Relaxed structures: Ba2MnTeO6

The Mn and Te atoms of Ba2MnTeO6 were arranged in different patterns on the sites that they share. All patterns used one cell of 20 atoms with 4 of these sites, and the atoms and the lattice relaxed.

Ba2MnTeO6 (I4/mmm), spin-polarized, not the ground state, relaxed in r2SCAN:
{"group": "I4/mmm", "cell": {"a": 5.814, "c": 8.225}, "sites": [["Ba", "4d", 0, 0.5, 0.25], ["Mn", "2a", 0, 0, 0], ["O", "4e", 0, 0, 0.2636], ["O", "8h", 0.2365, 0.2365, 0.5], ["Te", "2b", 0, 0, 0.5]]}

Ba2MnTeO6 (I4/mmm), spin-polarized, not the ground state, relaxed in PBEsol:
{"group": "I4/mmm", "cell": {"a": 5.775, "c": 8.164}, "sites": [["Ba", "4d", 0, 0.5, 0.25], ["Mn", "2a", 0, 0, 0], ["O", "4e", 0, 0, 0.2592], ["O", "8h", 0.2407, 0.2407, 0.5], ["Te", "2b", 0, 0, 0.5]]}

Ba2MnTeO6 (P4/mmm), P4/mmm order with 67% unlike pairs, spin-polarized, relaxed in r2SCAN:
{"group": "P4/mmm", "cell": {"a": 5.86, "c": 4.065}, "sites": [["Ba", "2f", 0, 0.5, 0], ["Mn", "1b", 0, 0, 0.5], ["O", "1a", 0, 0, 0], ["O", "1c", 0.5, 0.5, 0], ["O", "4k", 0.2639, 0.2639, 0.5], ["Te", "1d", 0.5, 0.5, 0.5]]}

Ba2MnTeO6 (P4/mmm), P4/mmm order with 67% unlike pairs, spin-polarized, relaxed in PBEsol:
{"group": "P4/mmm", "cell": {"a": 5.702, "c": 4.139}, "sites": [["Ba", "2f", 0, 0.5, 0], ["Mn", "1b", 0, 0, 0.5], ["O", "1a", 0, 0, 0], ["O", "1c", 0.5, 0.5, 0], ["O", "4k", 0.2426, 0.2426, 0.5], ["Te", "1d", 0.5, 0.5, 0.5]]}

Ba2MnTeO6 (P4/mmm), P4/mmm order with 33% unlike pairs, spin-polarized, relaxed in r2SCAN:
{"group": "P4/mmm", "cell": {"a": 4.067, "c": 8.38}, "sites": [["Ba", "2h", 0.5, 0.5, 0.2245], ["Mn", "1a", 0, 0, 0], ["O", "2e", 0, 0.5, 0.5], ["O", "2f", 0, 0.5, 0], ["O", "2g", 0, 0, 0.262], ["Te", "1b", 0, 0, 0.5]]}

Ba2MnTeO6 (P4/mmm), P4/mmm order with 33% unlike pairs, spin-polarized, relaxed in PBEsol:
{"group": "P4/mmm", "cell": {"a": 4.097, "c": 8.061}, "sites": [["Ba", "2h", 0.5, 0.5, 0.2255], ["Mn", "1a", 0, 0, 0], ["O", "2e", 0, 0.5, 0.5], ["O", "2f", 0, 0.5, 0], ["O", "2g", 0, 0, 0.2423], ["Te", "1b", 0, 0, 0.5]]}
